Relaxed structures: NbWMo14

One point defect at a time was put into NbWMo14: Nb-on-Mo antisite (site 2 of 5); H interstitial. The perfect cell has 32 atoms. Its lattice was held, and the atoms relaxed.

A neutral Nb-on-Mo antisite (site 2 of 5) in NbWMo14 (P4/mmm), 32-atom cell, relaxed in r2SCAN:
{"group": "I4/mmm", "cell": {"a": 8.935, "c": 12.639}, "sites": [["Mo", "2a", 0, 0, 0], ["Mo", "4c", 0, 0.5, 0], ["Mo", "8f", 0.25, 0.25, 0.25], ["Mo", "8h", 0.2494, 0.2494, 0], ["Mo", "16n", 0, 0.2484, 0.124], ["Mo", "16n", 0, 0.2508, 0.3747], ["Nb", "2b", 0, 0, 0.5], ["Nb", "4d", 0, 0.5, 0.25], ["W", "4e", 0, 0, 0.2495]]}

A neutral Nb-on-Mo antisite (site 2 of 5) in NbWMo14 (P4/mmm), 32-atom cell, relaxed in PBEsol:
{"group": "I4/mmm", "cell": {"a": 8.875, "c": 12.551}, "sites": [["Mo", "2a", 0, 0, 0], ["Mo", "4c", 0, 0.5, 0], ["Mo", "8f", 0.25, 0.25, 0.25], ["Mo", "8h", 0.2494, 0.2494, 0], ["Mo", "16n", 0, 0.2487, 0.1241], ["Mo", "16n", 0, 0.2508, 0.3748], ["Nb", "2b", 0, 0, 0.5], ["Nb", "4d", 0, 0.5, 0.25], ["W", "4e", 0, 0, 0.2495]]}

A neutral H interstitial in NbWMo14 (P4/mmm), 32-atom cell, relaxed in r2SCAN:
33
Lattice="-6.3179 6.3179 0 -6.3179 -6.3179 0 6.3179 0 6.3193" pbc="T T T"
H -5.471 -4.691 0
Mo -6.363 -3.098 0
Mo -9.467 -0.012 0
Nb -6.321 0.007 0
Mo -3.164 -0.002 0
W -9.468 3.165 0
Mo -6.325 3.154 0
W -3.168 3.157 0
Nb -6.346 6.269 0
Mo -4.704 -4.739 1.647
Mo -7.911 -1.58 1.591
Mo -4.733 -1.587 1.59
Mo -1.594 -1.595 1.595
Mo -7.9 1.584 1.589
Mo -4.728 1.585 1.584
Mo -1.594 1.584 1.594
Mo -4.733 4.728 1.59
Mo -3.152 -3.155 3.168
Mo -6.322 -0.006 3.156
Mo -3.154 -0.005 3.152
Mo -0.005 -0.006 3.164
Mo -6.318 3.159 3.156
Mo -3.152 3.163 3.152
Mo 0 3.159 3.163
Mo -3.154 6.313 3.167
Mo -1.594 -4.734 4.726
Mo -4.733 -1.59 4.729
Mo -1.593 -1.58 4.728
Mo 1.585 -1.587 4.729
Mo -4.704 1.579 4.673
Mo -1.582 1.584 4.73
Mo 1.59 1.585 4.736
Mo -1.594 4.723 4.725

A neutral H interstitial in NbWMo14 (P4/mmm), 32-atom cell, relaxed in PBEsol:
33
Lattice="-6.2752 6.2752 0 -6.2752 -6.2752 0 6.2752 0 6.2757" pbc="T T T"
H -5.432 -4.658 0
Mo -6.322 -3.075 0
W -3.132 -3.133 0
Mo -9.405 -0.011 0
Nb -6.279 0.007 0
Mo -3.143 -0.003 0
Mo -6.283 3.133 0
W -3.147 3.136 0
Nb -6.304 6.225 0
Mo -4.671 -4.708 1.64
Mo -7.858 -1.567 1.58
Mo -4.703 -1.575 1.579
Mo -1.583 -1.583 1.584
Mo -7.846 1.572 1.578
Mo -4.697 1.572 1.572
Mo -1.58 1.572 1.582
Mo -4.702 4.697 1.579
Mo -3.13 -3.133 3.147
Mo -6.279 -0.006 3.134
Mo -3.132 -0.006 3.129
Mo -0.004 -0.006 3.142
Mo -6.276 3.138 3.135
Mo -3.13 3.143 3.129
Mo -0.001 3.138 3.141
Mo -3.132 6.269 3.146
Mo -4.671 1.567 4.636
Mo -1.58 -4.703 4.694
Mo -4.702 -1.578 4.697
Mo -1.582 -1.567 4.695
Mo 1.572 -1.575 4.697
Mo -1.57 1.572 4.697
Mo 1.578 1.572 4.704
Mo -1.583 4.692 4.692
